Relaxed structures: VCoNiSi3

Superlattices of VCoNiSi3 and VIrNiSi3 were built with (11-20) interfaces. Each has n planes of Co and then n of Ir, and n was varied. Indices refer to the conventional cell of the ordered crystal (R3m). Each stands free: its atoms and lattice relaxed, so the two kinds of layer share one in-plane lattice. The two pure crystals are given unstrained, in the same structure.

VCoNiSi3 (R3m), relaxed in HSE06:
{"group": "R3m", "cell": {"a": 3.774, "c": 18.691}, "sites": [["Co", "3a", 0, 0, 0.4987], ["Ni", "3a", 0, 0, 0.001], ["Si", "3a", 0, 0, 0.1263], ["Si", "3a", 0, 0, 0.6231], ["Si", "3a", 0, 0, 0.8735], ["V", "3a", 0, 0, 0.3774]]}

VCoNiSi3 (R3m), relaxed in r2SCAN:
{"group": "R3m", "cell": {"a": 3.786, "c": 18.778}, "sites": [["Co", "3a", 0, 0, 0.4992], ["Ni", "3a", 0, 0, 0.0007], ["Si", "3a", 0, 0, 0.1266], ["Si", "3a", 0, 0, 0.623], ["Si", "3a", 0, 0, 0.8736], ["V", "3a", 0, 0, 0.377]]}

VCoNiSi3 (R3m), relaxed in r2SCAN+rVV10:
{"group": "R3m", "cell": {"a": 3.78, "c": 18.745}, "sites": [["Co", "3a", 0, 0, 0.4991], ["Ni", "3a", 0, 0, 0.0007], ["Si", "3a", 0, 0, 0.1265], ["Si", "3a", 0, 0, 0.623], ["Si", "3a", 0, 0, 0.8736], ["V", "3a", 0, 0, 0.377]]}

V2CoIrNi2Si6 (Pm), 1 + 1 superlattice, relaxed in PBEsol:
{"group": "Pm", "cell": {"a": 6.653, "b": 3.823, "c": 6.788, "beta": 109.35}, "sites": [["Co", "1b", 0.9998, 0.5, 0.4976], ["Ir", "1a", 0.5004, 0, 0.5009], ["Ni", "1a", 0.0015, 0, 0.0015], ["Ni", "1b", 0.4987, 0.5, 0.0004], ["Si", "1a", 0.113, 0, 0.3694], ["Si", "1a", 0.6294, 0, 0.8847], ["Si", "1a", 0.8882, 0, 0.6276], ["Si", "1b", 0.121, 0.5, 0.8698], ["Si", "1b", 0.3651, 0.5, 0.6353], ["Si", "1b", 0.6328, 0.5, 0.3624], ["V", "1a", 0.3724, 0, 0.1195], ["V", "1b", 0.8776, 0.5, 0.1311]]}

V2CoIrNi2Si6 (Pm), 1 + 1 superlattice, relaxed in r2SCAN:
{"group": "Pm", "cell": {"a": 6.669, "b": 3.832, "c": 6.798, "beta": 109.38}, "sites": [["Co", "1b", 0.9998, 0.5, 0.4973], ["Ir", "1a", 0.5002, 0, 0.5006], ["Ni", "1a", 0.0016, 0, 0.0015], ["Ni", "1b", 0.4986, 0.5, 0.0005], ["Si", "1a", 0.1138, 0, 0.3712], ["Si", "1a", 0.629, 0, 0.8833], ["Si", "1a", 0.888, 0, 0.6274], ["Si", "1b", 0.1203, 0.5, 0.8678], ["Si", "1b", 0.3653, 0.5, 0.6354], ["Si", "1b", 0.6331, 0.5, 0.3639], ["V", "1a", 0.3725, 0, 0.1195], ["V", "1b", 0.8778, 0.5, 0.1316]]}

V2CoIrNi2Si6 (Pm), 1 + 1 superlattice, relaxed in r2SCAN+rVV10:
{"group": "Pm", "cell": {"a": 6.657, "b": 3.825, "c": 6.787, "beta": 109.38}, "sites": [["Co", "1b", 0.9998, 0.5, 0.4972], ["Ir", "1a", 0.5002, 0, 0.5006], ["Ni", "1a", 0.0016, 0, 0.0015], ["Ni", "1b", 0.4986, 0.5, 0.0006], ["Si", "1a", 0.1137, 0, 0.3711], ["Si", "1a", 0.629, 0, 0.8833], ["Si", "1a", 0.8881, 0, 0.6276], ["Si", "1b", 0.1203, 0.5, 0.8679], ["Si", "1b", 0.3653, 0.5, 0.6356], ["Si", "1b", 0.6332, 0.5, 0.3638], ["V", "1a", 0.3724, 0, 0.1194], ["V", "1b", 0.8778, 0.5, 0.1315]]}

V2CoIrNi2Si6 (Pc), 2 + 2 superlattice, relaxed in PBEsol:
{"group": "Pc", "cell": {"a": 6.772, "b": 7.67, "c": 6.633, "beta": 109.01}, "sites": [["Co", "2a", 0.4962, 0.1222, 0.4979], ["Ir", "2a", 0.5019, 0.371, 0.0017], ["Ni", "2a", 0.0025, 0.3725, 0.5015], ["Ni", "2a", 0.9997, 0.1225, 0.9989], ["Si", "2a", 0.365, 0.3661, 0.6147], ["Si", "2a", 0.3673, 0.1156, 0.1288], ["Si", "2a", 0.6277, 0.1146, 0.8676], ["Si", "2a", 0.6347, 0.3649, 0.3876], ["Si", "2a", 0.8691, 0.1239, 0.6234], ["Si", "2a", 0.8854, 0.3745, 0.1282], ["V", "2a", 0.1205, 0.3734, 0.8741], ["V", "2a", 0.1301, 0.1233, 0.3756]]}

V2CoIrNi2Si6 (Pc), 2 + 2 superlattice, relaxed in r2SCAN:
{"group": "Pc", "cell": {"a": 6.781, "b": 7.689, "c": 6.649, "beta": 109.02}, "sites": [["Co", "2a", 0.4958, 0.1222, 0.4977], ["Ir", "2a", 0.5016, 0.3709, 0.0016], ["Ni", "2a", 0.0025, 0.3726, 0.5016], ["Ni", "2a", 0.9998, 0.1225, 0.9989], ["Si", "2a", 0.3667, 0.3662, 0.6154], ["Si", "2a", 0.3691, 0.1157, 0.1293], ["Si", "2a", 0.6276, 0.1146, 0.8675], ["Si", "2a", 0.6347, 0.365, 0.3875], ["Si", "2a", 0.8671, 0.1238, 0.6226], ["Si", "2a", 0.8839, 0.3745, 0.1279], ["V", "2a", 0.1205, 0.3734, 0.8741], ["V", "2a", 0.1307, 0.1234, 0.3758]]}

V2CoIrNi2Si6 (Pc), 2 + 2 superlattice, relaxed in r2SCAN+rVV10:
{"group": "Pc", "cell": {"a": 6.769, "b": 7.675, "c": 6.636, "beta": 109.02}, "sites": [["Co", "2a", 0.4958, 0.1222, 0.4977], ["Ir", "2a", 0.5015, 0.3709, 0.0016], ["Ni", "2a", 0.0026, 0.3726, 0.5016], ["Ni", "2a", 0.9998, 0.1225, 0.9989], ["Si", "2a", 0.3666, 0.3661, 0.6153], ["Si", "2a", 0.3689, 0.1157, 0.1293], ["Si", "2a", 0.6277, 0.1146, 0.8675], ["Si", "2a", 0.6349, 0.365, 0.3877], ["Si", "2a", 0.8672, 0.1238, 0.6227], ["Si", "2a", 0.8839, 0.3745, 0.1279], ["V", "2a", 0.1204, 0.3734, 0.8741], ["V", "2a", 0.1306, 0.1233, 0.3758]]}

VIrNiSi3 (R3m), relaxed in PBEsol:
{"group": "R3m", "cell": {"a": 3.868, "c": 19.722}, "sites": [["Ir", "3a", 0, 0, 0.4998], ["Ni", "3a", 0, 0, 0.0001], ["Si", "3a", 0, 0, 0.1186], ["Si", "3a", 0, 0, 0.3725], ["Si", "3a", 0, 0, 0.8828], ["V", "3a", 0, 0, 0.6261]]}

VIrNiSi3 (R3m), relaxed in r2SCAN:
{"group": "R3m", "cell": {"a": 3.878, "c": 19.762}, "sites": [["Ir", "3a", 0, 0, 0.4998], ["Ni", "3a", 0, 0, 0.0001], ["Si", "3a", 0, 0, 0.1184], ["Si", "3a", 0, 0, 0.3732], ["Si", "3a", 0, 0, 0.8825], ["V", "3a", 0, 0, 0.6259]]}

VIrNiSi3 (R3m), relaxed in r2SCAN+rVV10:
{"group": "R3m", "cell": {"a": 3.869, "c": 19.733}, "sites": [["Ir", "3a", 0, 0, 0.4998], ["Ni", "3a", 0, 0, 0.0001], ["Si", "3a", 0, 0, 0.1183], ["Si", "3a", 0, 0, 0.3732], ["Si", "3a", 0, 0, 0.8826], ["V", "3a", 0, 0, 0.626]]}
